Relaxed structures: MgSiO3

In MgSiO3, a fraction x of the Si atoms was replaced by Ti. Every composition used one cell of 10 atoms with 2 of these sites, and the atoms and the lattice relaxed.

Mg2TiSiO6 (R3), relaxed in PBEsol (VASP):
{"group": "R3", "cell": {"a": 4.959, "c": 13.087}, "sites": [["Mg", "3a", 0, 0, 0.1401], ["Mg", "3a", 0, 0, 0.6332], ["O", "9b", 0.0057, 0.6161, 0.5836], ["O", "9b", 0.067, 0.3581, 0.4242], ["Si", "3a", 0, 0, 0.8499], ["Ti", "3a", 0, 0, 0.3533]]}
